Magnetic moments of V3Cu3O8 (R-3m)

The starting structure is that of Cu2NiMn3O8 (R-3m), with Mn replaced by V, and Ni replaced by Cu.

Method
VASP relaxed the atoms and the lattice in PBE+U, with PBE PAW potentials (O, V_pv, Cu), a 520 eV cutoff, Gaussian smearing of 0.05 eV, U = 3.25 eV on V d and 5×5×5 k-points along the computed cell's own vectors. r2SCAN was run once at that geometry, with no U, from the same starting spins. The spins are collinear and spin–orbit coupling is left out, so no moment has an orbital part. An atom's moment is the part within a sphere round it, so the atoms' moments needn't add up to the cell's. In a test, such moments on V to Ni lay typically 0.2 to 0.4 μB from measured ordered moments. In a test, a search of spin orders like the one below ended with antiparallel spins for three in four known antiferromagnets, and with parallel ones for seven in eight ferromagnets.

Computing times, on virtual CPUs of a shared Intel Xeon server
Method | k-points | Work | Runs | Total CPU time
PBE+U (VASP) | 5×5×5 | 1 cell of 14 atoms, relaxed | 7 | 14 h
r2SCAN (VASP) | 5×5×5 | 1 cell of 14 atoms, fixed geometry | 1 | 2.6 h
A total includes any relaxation, mostly from another method's geometry, and further runs for band edges, spin states, other properties or references, whose cells and meshes can differ.

A machine-learned potential finds that the relaxed structure, once disturbed, distorts and gains about 9 meV per atom or more. In a metal, r2SCAN tends to overstate moments. The PBE+U formation energy is against the pure elements, each relaxed by the same method but with no U on V. It includes the fitted corrections of Wang et al. (2021) that the Materials Project uses: −0.687 eV for each O and −1.700 eV for each V. In a test on known compounds, such values lay typically 0.05 eV per atom from measured enthalpies, and over 0.18 in one case of ten. It doesn't show whether the crystal is stable against other compounds.

Results
Net spin moment of the 14-atom cell: PBE+U gives 2.00 μB, r2SCAN gives 2.00 μB
Formation energy: PBE+U gives −1.803 eV/atom
Volume: PBE+U gives 10.89 Å³ per atom

In PBE+U the state given has antiparallel spins that don't cancel, and no gap or one of under 0.1 eV. Its spins started with sizes of 3 μB on V and 1 μB on Cu. The crystal was first relaxed from a start with parallel spins, and two other patterns of signs were then tried at that geometry. The first state is the one given. The nearest other had antiparallel spins that cancel, and lay 14 meV per atom of Cu or V above it. An order that wasn't tried may lie lower. The relaxation kept the symmetry of the atoms and their starting spins. Any distortions of under 0.02 Å were then averaged out.

Structure
The crystal is trigonal, R-3m (No. 166, hexagonal axes), with a = 5.978 Å, c = 14.773 Å. These and the sites are of the conventional cell, and the computed one has 14 atoms.

Element | Site | Position | Spin moment in PBE+U (μB) | Spin moment in r2SCAN (μB)
O | 6c | 0, 0, 0.2604 | −0.04 | −0.06
O | 18h | 0.1792, 0.3585, 0.0717 | −0.13 | −0.13
V | 9e | 0, 1/2, 0 | 1.31 | 1.29
Cu | 3b | 0, 0, 1/2 | −0.53 | −0.55
Cu | 6c | 0, 0, 0.1236 | −0.32 | −0.32